Relaxed structures: ScNbO4

Films of ScNbO4 with (010) faces were cut to different thicknesses. Each has the bulk's composition, and bare surfaces. Indices refer to the conventional cell of the ordered crystal (C2/c). The in-plane lattice was held at the bulk's, and all atoms relaxed.

ScNbO4 (C2/c), relaxed in r2SCAN+D3(BJ)-ATM:
{"group": "C2/c", "cell": {"a": 6.858, "b": 10.513, "c": 4.948, "beta": 132.92}, "sites": [["Nb", "4e", 0, 0.3868, 0.25], ["O", "8f", 0.1836, 0.2857, 0.1767], ["O", "8f", 0.2463, 0.0328, 0.2771], ["Sc", "4e", 0, 0.1281, 0.75]]}

The (010) surface of ScNbO4 (C2/c), 5.2 Å film, relaxed in HSE06:
12
Lattice="5.0407 -0.0081 0 -0.3331 4.9192 0 0 0 17.5674" pbc="T T F"
O 3.291 2.534 6.602
O 1.25 4.836 6.602
Sc -0.083 1.23 7.11
Nb 2.271 3.685 7.614
O 0.778 2.567 8.192
O 3.764 4.804 8.192
O 3.298 2.563 9.376
O 1.243 4.808 9.376
Nb -0.25 3.689 9.953
Sc 2.437 1.226 10.458
O 0.771 2.538 10.965
O 3.77 4.832 10.965

The (010) surface of ScNbO4 (C2/c), 5.2 Å film, relaxed in PBEsol:
12
Lattice="5.0244 0 0 -0.3242 4.9217 0 0 0 17.5674" pbc="T T F"
O 3.292 2.527 6.604
O 1.246 4.855 6.604
Sc -0.081 1.23 7.111
Nb 2.269 3.691 7.623
O 0.766 2.572 8.201
O 3.772 4.811 8.201
O 3.278 2.572 9.366
O 1.26 4.811 9.366
Nb -0.243 3.691 9.944
Sc 2.431 1.23 10.456
O 0.78 2.527 10.963
O 3.758 4.855 10.963

The (010) surface of ScNbO4 (C2/c), 5.2 Å film, relaxed in r2SCAN:
12
Lattice="5.043 0.0158 0 -0.3098 4.9438 0 0 0 17.5674" pbc="T T F"
O 3.316 2.555 6.593
O 1.262 4.877 6.593
Sc -0.077 1.236 7.117
Nb 2.289 3.716 7.612
O 0.796 2.583 8.196
O 3.782 4.848 8.196
O 3.318 2.591 9.371
O 1.261 4.84 9.371
Nb -0.232 3.708 9.955
Sc 2.444 1.244 10.45
O 0.794 2.547 10.974
O 3.784 4.885 10.974

The (010) surface of ScNbO4 (C2/c), 5.2 Å film, relaxed in r2SCAN+D3(BJ)-ATM:
12
Lattice="5.0303 0.0262 0 -0.2989 4.9387 0 0 0 17.5674" pbc="T T F"
O 3.318 2.558 6.593
O 1.264 4.877 6.593
Sc -0.075 1.235 7.125
Nb 2.291 3.717 7.613
O 0.804 2.583 8.201
O 3.778 4.852 8.201
O 3.319 2.596 9.367
O 1.263 4.838 9.367
Nb -0.224 3.704 9.954
Sc 2.44 1.248 10.442
O 0.802 2.545 10.974
O 3.78 4.89 10.974

The (010) surface of ScNbO4 (C2/c), 10.5 Å film, relaxed in r2SCAN+D3(BJ)-ATM:
24
Lattice="5.0303 0.0262 0 -0.2989 4.9387 0 0 0 22.8096" pbc="T T F"
O 3.546 2.801 6.425
O 1.036 4.633 6.425
Sc -0.075 1.235 6.977
Nb 2.291 3.717 7.434
O 3.597 0.354 8.025
O 1.284 2.142 8.025
O 3.553 2.908 9.203
O 1.029 4.527 9.203
Sc 2.44 1.248 9.703
Nb -0.224 3.704 10.342
O 3.921 0.285 10.84
O 0.96 2.211 10.84
O 3.772 2.754 11.97
O 0.81 4.68 11.97
Nb -0.075 1.235 12.468
Sc 2.291 3.717 13.107
O 3.703 0.438 13.606
O 1.178 2.057 13.606
O 3.448 2.823 14.784
O 1.134 4.611 14.784
Nb 2.44 1.248 15.376
Sc -0.224 3.704 15.833
O 3.696 0.332 16.384
O 1.185 2.164 16.384

The (010) surface of ScNbO4 (C2/c), 15.7 Å film, relaxed in HSE06:
36
Lattice="5.0407 -0.0081 0 -0.3331 4.9192 0 0 0 28.0517" pbc="T T F"
O 3.516 2.767 6.356
O 1.025 4.603 6.356
Sc -0.083 1.23 6.932
Nb 2.271 3.685 7.35
O 3.606 0.315 7.981
O 1.269 2.136 7.981
O 3.567 2.841 9.096
O 0.974 4.529 9.096
Sc 2.437 1.226 9.72
Nb -0.25 3.689 10.216
O 3.923 0.167 10.802
O 0.951 2.285 10.802
O 3.635 2.539 11.762
O 0.906 4.832 11.762
Nb -0.083 1.23 12.38
Sc 2.271 3.685 12.883
O 0.724 2.47 13.519
O 3.817 4.901 13.519
O 3.244 2.466 14.533
O 1.297 4.905 14.533
Sc -0.25 3.689 15.169
Nb 2.437 1.226 15.672
O 1.115 2.543 16.29
O 3.426 4.827 16.29
O 1.403 0.171 17.25
O 3.471 2.281 17.25
Nb 2.271 3.685 17.836
Sc -0.083 1.23 18.331
O 1.047 2.845 18.955
O 3.494 4.525 18.955
O 1.085 0.319 20.07
O 3.789 2.132 20.07
Nb -0.25 3.689 20.702
Sc 2.437 1.226 21.119
O 0.996 2.771 21.696
O 3.545 4.599 21.696

The (010) surface of ScNbO4 (C2/c), 15.7 Å film, relaxed in PBEsol:
36
Lattice="5.0244 0 0 -0.3242 4.9217 0 0 0 28.0517" pbc="T T F"
O 3.517 2.755 6.417
O 1.022 4.627 6.417
Sc -0.081 1.23 7.002
Nb 2.269 3.691 7.419
O 3.608 0.316 8.068
O 1.254 2.145 8.068
O 3.552 2.832 9.123
O 0.986 4.551 9.123
Sc 2.431 1.23 9.792
Nb -0.243 3.691 10.237
O 3.886 0.142 10.868
O 0.977 2.319 10.868
O 3.621 2.524 11.765
O 0.917 4.859 11.765
Nb -0.081 1.23 12.429
Sc 2.269 3.691 12.863
O 0.737 2.484 13.561
O 3.801 4.898 13.561
O 3.249 2.484 14.491
O 1.289 4.898 14.491
Sc -0.243 3.691 15.189
Nb 2.431 1.23 15.622
O 1.109 2.524 16.287
O 3.429 4.859 16.287
O 1.373 0.142 17.183
O 3.489 2.318 17.183
Nb 2.269 3.691 17.814
Sc -0.081 1.23 18.26
O 1.04 2.832 18.929
O 3.498 4.551 18.929
O 1.096 0.316 19.984
O 3.766 2.145 19.984
Nb -0.243 3.691 20.633
Sc 2.431 1.23 21.049
O 1.004 2.755 21.635
O 3.534 4.627 21.635

The (010) surface of ScNbO4 (C2/c), 15.7 Å film, relaxed in r2SCAN:
36
Lattice="5.043 0.0158 0 -0.3098 4.9438 0 0 0 28.0517" pbc="T T F"
O 3.537 2.779 6.37
O 1.041 4.653 6.37
Sc -0.077 1.236 6.974
Nb 2.289 3.716 7.369
O 3.619 0.313 8.022
O 1.27 2.175 8.022
O 3.588 2.841 9.095
O 0.991 4.591 9.095
Sc 2.444 1.244 9.771
Nb -0.232 3.708 10.195
O 3.915 0.156 10.832
O 0.974 2.331 10.832
O 3.631 2.541 11.756
O 0.947 4.891 11.756
Nb -0.077 1.236 12.414
Sc 2.289 3.716 12.864
O 0.745 2.494 13.539
O 3.834 4.938 13.539
O 3.266 2.502 14.512
O 1.312 4.93 14.512
Sc -0.232 3.708 15.187
Nb 2.444 1.244 15.638
O 1.11 2.533 16.296
O 3.468 4.899 16.296
O 1.393 0.148 17.219
O 3.495 2.339 17.219
Nb 2.289 3.716 17.857
Sc -0.077 1.236 18.281
O 1.066 2.833 18.957
O 3.512 4.599 18.957
O 1.097 0.305 20.03
O 3.791 2.183 20.03
Nb -0.232 3.708 20.683
Sc 2.444 1.244 21.078
O 1.016 2.771 21.682
O 3.563 4.661 21.682

The (010) surface of ScNbO4 (C2/c), 15.7 Å film, relaxed in r2SCAN+D3(BJ)-ATM:
36
Lattice="5.0303 0.0262 0 -0.2989 4.9387 0 0 0 28.0517" pbc="T T F"
O 3.535 2.776 6.397
O 1.047 4.659 6.397
Sc -0.075 1.235 7.016
Nb 2.291 3.717 7.397
O 3.613 0.31 8.06
O 1.268 2.185 8.06
O 3.59 2.832 9.11
O 0.992 4.603 9.11
Sc 2.44 1.248 9.804
Nb -0.224 3.704 10.202
O 3.897 0.149 10.861
O 0.984 2.347 10.861
O 3.624 2.533 11.759
O 0.958 4.901 11.759
Nb -0.075 1.235 12.435
Sc 2.291 3.717 12.859
O 0.753 2.495 13.552
O 3.829 4.94 13.552
O 3.268 2.508 14.5
O 1.314 4.927 14.5
Sc -0.224 3.704 15.193
Nb 2.44 1.248 15.617
O 1.109 2.52 16.293
O 3.473 4.914 16.293
O 1.382 0.136 17.191
O 3.499 2.36 17.191
Nb 2.291 3.717 17.849
Sc -0.075 1.235 18.248
O 1.074 2.819 18.941
O 3.507 4.616 18.941
O 1.097 0.297 19.992
O 3.783 2.198 19.992
Nb -0.224 3.704 20.654
Sc 2.44 1.248 21.036
O 1.019 2.763 21.655
O 3.562 4.672 21.655
